Computed properties of Ti4PtZn (P4/mmm)

Ti4PtZn was modelled from Ti4NiZn (P4/mmm) by replacing Ni by Pt.

Method
We optimised the atoms and lattice with plane-wave r2SCAN in our DFT code, keeping the symmetry. For comparison we relaxed it with PBEsol (our DFT code).

Computing times, on virtual CPUs of a shared AMD EPYC server
Method | k-points | One run
r2SCAN (our DFT code) | 12×12×4 | 55 s on 1 CPU
PBEsol (our DFT code) | 12×12×4 | 23 s on 1 CPU
LAK (VASP) | 12×12×4 | not given
HSE06 (our DFT code) | 10×10×3 | 37 s on 4 CPUs
One run is the wall time to compute the 6-atom cell from scratch, at fixed geometry with those k-points, plus any analysis of its bands, orbitals and charges, which differs between methods.

The plasma energy is the unscreened one, from the bands' slopes on the Fermi surface, which was sampled on a fine grid of its own, and not on the k-mesh. It is not the plasmon's energy, which is shifted by transitions between bands. Among metals that have been measured, Drude fits to optical data mostly come within 10% of such values for simple and noble metals. They are up to about 40% lower for transition metals and their compounds, and lower still for strongly correlated ones. The mean over directions is a root mean square, and can be far from the value in any one direction: here the values in the basal plane and along c differ by a factor of up to 1.7. Spin-orbit coupling can matter with Pt: in tests on metals with 5d elements, it lowered the plasma energy by 5% typically and 17% at most. The resistivity is only the part that phonons cause in a perfect, ordered crystal, by the Boltzmann equation with harmonic phonons and no thermal expansion. In tests, half of 74 compounds measured 1.1 to 2 times r2SCAN's value, or 1.2 to 2.1 times PBEsol's, in part from their defects. A quarter measured more, carbides often several times as much, and a few about a third less than was computed. Spin-orbit coupling is left out, and can matter with Pt: in tests with Ta, W, Re, Ir and Pt, leaving it out put the resistivity 4 to 36% low. The mean over directions is the inverse of the mean conductivity, and is near a polycrystal's value.

Properties
Method | Formation energy (eV/atom) | Volume per atom (Å³) | Resistivity from phonons at 300 K (mean over directions), in μΩ cm | Drude plasma energy (mean over directions), in eV
r2SCAN | −0.480 | 15.97 | 34.6 | 3.98
PBEsol | −0.442 | 15.60 | 38.3 | 3.89

It has no band gap in r2SCAN, and the states at the Fermi level are mainly Ti d. It has none in HSE06 either.

Stability
At 0 K, r2SCAN finds no imaginary vibration in a supercell of 192 atoms.

Structure
The crystal is tetragonal (P4/mmm). Its primitive cell in JSON:
{"lattice_angstrom": [[3.1005, 0.0, 0.0], [0.0, 3.1005, 0.0], [0.0, 0.0, 9.9695]], "species": ["Ti", "Ti", "Ti", "Ti", "Pt", "Zn"], "fractional": [[0.0, 0.0, 0.3352], [0.0, 0.0, 0.6648], [0.5, 0.5, 0.1627], [0.5, 0.5, 0.8373], [0.0, 0.0, 0.0], [0.5, 0.5, 0.5]]}